Orthorhombic Mo5C2B3 from first principles

Mo5C2B3 was derived from Mo5C2N3 (Amm2; itself made from MoN by substitution) by replacing N by B.

Method
The geometry is from r2SCAN (our DFT code, 500 eV cutoff) under symmetry constraints. Values from the machine-learned potential PET-MAD-S 1.6 follow a separate relaxation.

Computing times, on virtual CPUs of a shared Intel Xeon (Granite Rapids) server
Method | k-points | One run
r2SCAN (our DFT code) | 11×10×10 | 2.7 min on 4 CPUs
r2SCAN (VASP) | 11×10×10 | not given
r2SCAN+D3(BJ) (our DFT code) | 11×10×10 | 2.3 min on 2 CPUs
PET-MAD-S 1.6 | n/a | under 1 s on 1 CPU
One run is the wall time to compute the 10-atom cell from scratch, at fixed geometry with those k-points, plus any analysis of its bands, orbitals and charges, which differs between methods.

The formation energy's elemental references include diamond-cubic C. The density of states is a broadened average over interpolated bands, and can be 20% or more from the value at the Fermi level itself.

Structure
The crystal is orthorhombic (Amm2). Its primitive cell in fractional coordinates:
a, b, c = 2.896, 2.933, 12.96 Å; α, β, γ = 96.5°, 90°, 90°
C 0.5 0.5323 0.0646
C 0.5 0.9345 0.869
B 0.5 0.1322 0.2644
B 0.5 0.7339 0.4678
B 0.5 0.335 0.6699
Mo 0 0.9997 0.9995
Mo 0 0.5964 0.1929
Mo 0 0.1986 0.3971
Mo 0 0.801 0.6021
Mo 0 0.403 0.806

Properties
Method | Formation energy (eV/atom) | Volume per atom (Å³) | Bulk modulus (GPa) | Density of states at E_F (states/eV per atom)
r2SCAN | −0.013 | 10.94 | n/a | 0.60
PET-MAD-S 1.6 | n/a | 10.97 | 286 | n/a

It has no band gap in r2SCAN, and the states at the Fermi level are mainly Mo d.

Stability
At 0 K, PET-MAD-S 1.6 finds no imaginary vibration in a supercell of 40 atoms.